Relaxed structures: LuNi2B2C

In LuNi2B2C, every Lu atom was replaced by Y, Ce, Gd or Tb. Each began in the structure of LuNi2B2C, and the atoms and the lattice relaxed within its symmetry.

CeNi2B2C (I4/mmm), relaxed in PBEsol (VASP):
{"group": "I4/mmm", "cell": {"a": 3.596, "c": 10.077}, "sites": [["B", "4e", 0, 0, 0.3514], ["C", "2b", 0, 0, 0.5], ["Ce", "2a", 0, 0, 0], ["Ni", "4d", 0, 0.5, 0.25]]}

GdNi2B2C (I4/mmm), spin-polarized, relaxed in PBEsol (VASP):
{"group": "I4/mmm", "cell": {"a": 3.549, "c": 10.167}, "sites": [["B", "4e", 0, 0, 0.3529], ["C", "2b", 0, 0, 0.5], ["Gd", "2a", 0, 0, 0], ["Ni", "4d", 0, 0.5, 0.25]]}
